Relaxed structures: InGa3Al2N6

In InGa3Al2N6, every Ga atom was replaced by B, Sc or Y. Each began in the structure of InGa3Al2N6, and the atoms and the lattice relaxed within its symmetry.

InB3Al2N6 (Cm), relaxed in PBEsol (VASP):
{"group": "Cm", "cell": {"a": 11.286, "b": 2.83, "c": 7.137, "beta": 108.87}, "sites": [["Al", "2a", 0.0489, 0, 0.5979], ["Al", "2a", 0.275, 0.5, 0.5474], ["B", "2a", 0.1047, 0, 0.2116], ["B", "2a", 0.3562, 0, 0.3015], ["B", "2a", 0.468, 0, 0.8957], ["In", "2a", 0.2437, 0.5, 0.9542], ["N", "2a", 0.0298, 0.5, 0.1273], ["N", "2a", 0.0578, 0.5, 0.7637], ["N", "2a", 0.165, 0, 0.4597], ["N", "2a", 0.2332, 0, 0.1573], ["N", "2a", 0.3832, 0.5, 0.8198], ["N", "2a", 0.3944, 0.5, 0.404]]}

InSc3Al2N6 (Cm), relaxed in PBEsol (VASP):
{"group": "Cm", "cell": {"a": 10.827, "b": 3.544, "c": 7.665, "beta": 90.24}, "sites": [["Al", "2a", 0.2422, 0, 0.5791], ["Al", "2a", 0.4615, 0.5, 0.6248], ["In", "2a", 0.3034, 0, 0.9564], ["N", "2a", 0.0693, 0, 0.4262], ["N", "2a", 0.13, 0, 0.7735], ["N", "2a", 0.239, 0.5, 0.0837], ["N", "2a", 0.2948, 0.5, 0.4826], ["N", "2a", 0.4101, 0, 0.7169], ["N", "2a", 0.4732, 0, 0.1353], ["Sc", "2a", 0.0784, 0.5, 0.8995], ["Sc", "2a", 0.1307, 0.5, 0.3118], ["Sc", "2a", 0.4075, 0.5, 0.2503]]}

InSc3Al2N6 (Cm), held on the lattice of InGa3Al2N6, relaxed in PBEsol (VASP):
{"group": "Cm", "cell": {"a": 11.825, "b": 3.209, "c": 7.655, "beta": 105.09}, "sites": [["Al", "2a", 0.2157, 0, 0.4396], ["Al", "2a", 0.4342, 0.5, 0.3967], ["In", "2a", 0.2667, 0, 0.0628], ["N", "2a", 0.0085, 0.5, 0.8445], ["N", "2a", 0.0871, 0, 0.5478], ["N", "2a", 0.1382, 0, 0.2001], ["N", "2a", 0.2894, 0.5, 0.9036], ["N", "2a", 0.3017, 0.5, 0.5027], ["N", "2a", 0.4194, 0, 0.2736], ["Sc", "2a", 0.0377, 0.5, 0.1184], ["Sc", "2a", 0.1327, 0.5, 0.7085], ["Sc", "2a", 0.4089, 0.5, 0.7617]]}
